TiW2MoSi8 (Cmmm)

TiW2MoSi8 was modelled from NbW2MoSi8 (Cmmm; itself made from WSi2 by substitution) by replacing Nb by Ti.

Method
PBEsol: plane-wave DFT (VASP), gave the structure
PET-OMat-S: machine-learned potential, relaxed for itself

Computing times, on virtual CPUs of a shared server
Method | k-points | Work | Runs | Total CPU time
PBEsol (VASP) | 8×8×4 | 3 cells of 12 atoms, relaxed | 21 | 79 min
SCAN (VASP) | 8×8×4 | 3 cells of 12 atoms, relaxed | 9 | 2.2 h
PET-OMat-S | n/a | 3 cells of 12 atoms, relaxed, some with phonons and elastic constants | 101 | 0.7 min
This crystal was computed as one of a series. A total includes any relaxation, mostly from another method's geometry, and further runs for band edges, spin states, other properties or references, whose cells and meshes can differ.

The density of states is a broadened average over interpolated bands, and can be 20% or more from the value at the Fermi level itself.

Structure
{"space_group": "Cmmm (No. 65)", "abc_angstrom": [4.536, 7.872, 9.045], "angles": [90, 90, 90], "sites": [["Si", "4i", 0, 0.3325, 0], ["Si", "8n", 0, 0.1652, 0.2492], ["Si", "4j", 0, 0.3334, 0.5], ["Ti", "2a", 0, 0, 0], ["Mo", "2d", 0, 0, 0.5], ["W", "4l", 0, 0.5, 0.2504]]}

Stability
At 0 K, PET-OMat-S finds no imaginary vibration in a supercell of 48 atoms.

Properties
Property | Method and value
Formation energy (eV/atom) | PBEsol gives −0.519, PET-OMat-S gives −0.399
Volume per atom (Å³) | PBEsol gives 13.46, PET-OMat-S gives 13.73
Bulk modulus (GPa) | PET-OMat-S gives 192
Density of states within 0.4 eV of E_F (states/eV per atom) | PBEsol gives 0.26

It has no band gap in PBEsol, and the states at the Fermi level are mainly Ti d and W d.